Relaxed structures: SrAgO2

A uniaxial stress strained SrAgO2 along [001]. Positive strain is tensile. Indices refer to the conventional cell of the ordered crystal (C2/m). The atoms and the rest of the lattice relaxed, so that the only stress is the imposed one.

SrAgO2 (C2/m), relaxed in LDA (VASP):
{"group": "C2/m", "cell": {"a": 7.119, "b": 9.341, "c": 3.523, "beta": 90.49}, "sites": [["Ag", "2a", 0, 0, 0], ["Ag", "2b", 0, 0.5, 0], ["O", "4g", 0, 0.2179, 0], ["O", "4i", 0.2499, 0, 0.2765], ["Sr", "4f", 0.25, 0.25, 0.5]]}

SrAgO2 (C2/m), relaxed in r2SCAN+D3(BJ) (our DFT code):
{"group": "C2/m", "cell": {"a": 7.205, "b": 9.471, "c": 3.561, "beta": 90.73}, "sites": [["Ag", "2a", 0, 0, 0], ["Ag", "2b", 0, 0.5, 0], ["O", "4g", 0, 0.2176, 0], ["O", "4i", 0.2486, 0, 0.2851], ["Sr", "4f", 0.25, 0.25, 0.5]]}

SrAgO2 (C2/m), -1.2% uniaxial strain along [001], relaxed in r2SCAN (our DFT code):
{"group": "C2/m", "cell": {"a": 7.273, "b": 9.515, "c": 3.544, "beta": 90.73}, "sites": [["Ag", "2a", 0, 0, 0], ["Ag", "2b", 0, 0.5, 0], ["O", "4g", 0, 0.2167, 0], ["O", "4i", 0.2487, 0, 0.2793], ["Sr", "4f", 0.25, 0.25, 0.5]]}

SrAgO2 (C2/m), -1.2% uniaxial strain along [001], relaxed in PBEsol (our DFT code):
{"group": "C2/m", "cell": {"a": 7.205, "b": 9.469, "c": 3.524, "beta": 90.6}, "sites": [["Ag", "2a", 0, 0, 0], ["Ag", "2b", 0, 0.5, 0], ["O", "4g", 0, 0.2168, 0], ["O", "4i", 0.2499, 0.5, 0.7208], ["Sr", "4f", 0.25, 0.25, 0.5]]}

SrAgO2 (C2/m), -1.2% uniaxial strain along [001], relaxed in LDA (VASP):
{"group": "C2/m", "cell": {"a": 7.166, "b": 9.343, "c": 3.48, "beta": 90.46}, "sites": [["Ag", "2a", 0, 0, 0], ["Ag", "2b", 0, 0.5, 0], ["O", "4g", 0, 0.2178, 0], ["O", "4i", 0.2499, 0, 0.2733], ["Sr", "4f", 0.25, 0.25, 0.5]]}

SrAgO2 (C2/m), -1.2% uniaxial strain along [001], relaxed in r2SCAN+D3(BJ) (our DFT code):
{"group": "C2/m", "cell": {"a": 7.25, "b": 9.474, "c": 3.519, "beta": 90.7}, "sites": [["Ag", "2a", 0, 0, 0], ["Ag", "2b", 0, 0.5, 0], ["O", "4g", 0, 0.2175, 0], ["O", "4i", 0.2486, 0, 0.2821], ["Sr", "4f", 0.25, 0.25, 0.5]]}

SrAgO2 (C2/m), +1.2% uniaxial strain along [001], relaxed in r2SCAN (our DFT code):
{"group": "C2/m", "cell": {"a": 7.19, "b": 9.502, "c": 3.63, "beta": 90.8}, "sites": [["Ag", "2a", 0, 0, 0], ["Ag", "2b", 0, 0.5, 0], ["O", "4g", 0, 0.2171, 0], ["O", "4i", 0.2488, 0, 0.2843], ["Sr", "4f", 0.25, 0.25, 0.5]]}

SrAgO2 (C2/m), +1.2% uniaxial strain along [001], relaxed in PBEsol (our DFT code):
{"group": "C2/m", "cell": {"a": 7.128, "b": 9.448, "c": 3.61, "beta": 90.64}, "sites": [["Ag", "2a", 0, 0, 0], ["Ag", "2b", 0, 0.5, 0], ["O", "4g", 0, 0.2174, 0], ["O", "4i", 0.2499, 0.5, 0.7171], ["Sr", "4f", 0.25, 0.25, 0.5]]}

SrAgO2 (C2/m), +1.2% uniaxial strain along [001], relaxed in LDA (VASP):
{"group": "C2/m", "cell": {"a": 7.078, "b": 9.334, "c": 3.565, "beta": 90.52}, "sites": [["Ag", "2a", 0, 0, 0], ["Ag", "2b", 0, 0.5, 0], ["O", "4g", 0, 0.2181, 0], ["O", "4i", 0.25, 0.5, 0.721], ["Sr", "4f", 0.25, 0.25, 0.5]]}

SrAgO2 (C2/m), +1.2% uniaxial strain along [001], relaxed in r2SCAN+D3(BJ) (our DFT code):
{"group": "C2/m", "cell": {"a": 7.161, "b": 9.464, "c": 3.604, "beta": 90.75}, "sites": [["Ag", "2a", 0, 0, 0], ["Ag", "2b", 0, 0.5, 0], ["O", "4g", 0, 0.2178, 0], ["O", "4i", 0.2487, 0, 0.2877], ["Sr", "4f", 0.25, 0.25, 0.5]]}

SrAgO2 (C2/m), +2.4% uniaxial strain along [001], relaxed in r2SCAN (our DFT code):
{"group": "C2/m", "cell": {"a": 7.153, "b": 9.489, "c": 3.673, "beta": 90.83}, "sites": [["Ag", "2a", 0, 0, 0], ["Ag", "2b", 0, 0.5, 0], ["O", "4g", 0, 0.2175, 0], ["O", "4i", 0.2488, 0, 0.286], ["Sr", "4f", 0.25, 0.25, 0.5]]}

SrAgO2 (C2/m), +2.4% uniaxial strain along [001], relaxed in PBEsol (our DFT code):
{"group": "C2/m", "cell": {"a": 7.092, "b": 9.434, "c": 3.652, "beta": 90.68}, "sites": [["Ag", "2a", 0, 0, 0], ["Ag", "2b", 0, 0.5, 0], ["O", "4g", 0, 0.2178, 0], ["O", "4i", 0.2499, 0.5, 0.7155], ["Sr", "4f", 0.25, 0.25, 0.5]]}

SrAgO2 (C2/m), +2.4% uniaxial strain along [001], relaxed in LDA (VASP):
{"group": "C2/m", "cell": {"a": 7.038, "b": 9.322, "c": 3.607, "beta": 90.53}, "sites": [["Ag", "2a", 0, 0, 0], ["Ag", "2b", 0, 0.5, 0], ["O", "4g", 0, 0.2185, 0], ["O", "4i", 0.25, 0, 0.281], ["Sr", "4f", 0.25, 0.25, 0.5]]}

SrAgO2 (C2/m), +2.4% uniaxial strain along [001], relaxed in r2SCAN+D3(BJ) (our DFT code):
{"group": "C2/m", "cell": {"a": 7.121, "b": 9.455, "c": 3.647, "beta": 90.79}, "sites": [["Ag", "2a", 0, 0, 0], ["Ag", "2b", 0, 0.5, 0], ["O", "4g", 0, 0.218, 0], ["O", "4i", 0.2487, 0, 0.2898], ["Sr", "4f", 0.25, 0.25, 0.5]]}

SrAgO2 (C2/m), +2.4% uniaxial strain along [001], other dimensions held, relaxed in r2SCAN (our DFT code):
{"group": "C2/m", "cell": {"a": 7.23, "b": 9.51, "c": 3.673, "beta": 90.78}, "sites": [["Ag", "2a", 0, 0, 0], ["Ag", "2b", 0, 0.5, 0], ["O", "4g", 0, 0.2172, 0], ["O", "4i", 0.2487, 0, 0.2788], ["Sr", "4f", 0.25, 0.25, 0.5]]}

SrAgO2 (C2/m), +2.4% uniaxial strain along [001], other dimensions held, relaxed in PBEsol (our DFT code):
{"group": "C2/m", "cell": {"a": 7.165, "b": 9.461, "c": 3.652, "beta": 90.64}, "sites": [["Ag", "2a", 0, 0, 0], ["Ag", "2b", 0, 0.5, 0], ["O", "4g", 0, 0.2174, 0], ["O", "4i", 0.2499, 0.5, 0.7223], ["Sr", "4f", 0.25, 0.25, 0.5]]}

SrAgO2 (C2/m), +2.4% uniaxial strain along [001], other dimensions held, relaxed in LDA (VASP):
{"group": "C2/m", "cell": {"a": 7.121, "b": 9.34, "c": 3.607, "beta": 90.5}, "sites": [["Ag", "2a", 0, 0, 0], ["Ag", "2b", 0, 0.5, 0], ["O", "4g", 0, 0.2183, 0], ["O", "4i", 0.2499, 0, 0.2726], ["Sr", "4f", 0.25, 0.25, 0.5]]}

SrAgO2 (C2/m), +2.4% uniaxial strain along [001], other dimensions held, relaxed in r2SCAN+D3(BJ) (our DFT code):
{"group": "C2/m", "cell": {"a": 7.204, "b": 9.472, "c": 3.647, "beta": 90.74}, "sites": [["Ag", "2a", 0, 0, 0], ["Ag", "2b", 0, 0.5, 0], ["O", "4g", 0, 0.2179, 0], ["O", "4i", 0.2486, 0, 0.2819], ["Sr", "4f", 0.25, 0.25, 0.5]]}
